PtAgCu4 (Cm)

This crystal was modelled from NiAgCu4 (Cm; itself made from Cu by substitution) by replacing Ni by Pt.

How was it computed?
VASP relaxed the cell in PBE, with PBE PAW potentials (Cu, Ag, Pt), a 500 eV cutoff, Gaussian smearing of 0.1 eV. A copy was also relaxed with the machine-learned potential PET-OMat-S.

Computing times, on virtual CPUs of a shared server
Method | k-points | One run
PBE (VASP) | 11×11×7 | not given
SCAN (GPAW) | 11×11×7 | 8.7 min on 8 CPUs
PET-OMat-S | n/a | 1.9 s on 1 CPU
One run is the wall time to compute the 6-atom cell from scratch, at fixed geometry with those k-points, plus any analysis of its bands, orbitals and charges, which differs between methods.

The density of states is a broadened average over interpolated bands, and can be 20% or more from the value at the Fermi level itself.

What does the calculation predict?
Method | Formation energy (eV/atom) | Volume per atom (Å³) | Bulk modulus (GPa) | Density of states at E_F (states/eV per atom)
PBE | −0.015 | 13.65 | n/a | 0.32
PET-OMat-S | −0.019 | 13.52 | 146 | n/a

It has no band gap in PBE. The force field EAM disagrees on the bulk modulus, giving 97 GPa.

What is known of its stability?
At 0 K, PET-OMat-S finds no imaginary vibration in a supercell of 48 atoms.

Where are the atoms?
The crystal is monoclinic (Cm). Its primitive cell in POSCAR format:
PtAgCu4
1.0
4.2714 -1.912 -0.0397
4.2714 1.912 -0.0397
-1.7563 0 5.0287
Pt Cu Ag
1 4 1
Direct
0.67 0.67 0.8502
0.0065 0.0065 0.0132
0.9975 0.9975 0.4893
0.6568 0.6568 0.3303
0.3375 0.3375 0.1648
0.3316 0.3316 0.6522